Relaxed structures: Ti4NbN5

In Ti4NbN5, every Ti atom was replaced by V, Zr or Hf. Each began in the structure of Ti4NbN5, and the atoms and the lattice relaxed within its symmetry.

Hf4NbN5 (R-3m), held on the lattice of Ti4NbN5, relaxed in PBEsol (VASP):
{"group": "R-3m", "cell": {"a": 2.99, "c": 36.983}, "sites": [["Hf", "6c", 0, 0, 0.2002], ["Hf", "6c", 0, 0, 0.3989], ["N", "3b", 0, 0, 0.5], ["N", "6c", 0, 0, 0.0992], ["N", "6c", 0, 0, 0.3005], ["Nb", "3a", 0, 0, 0]]}
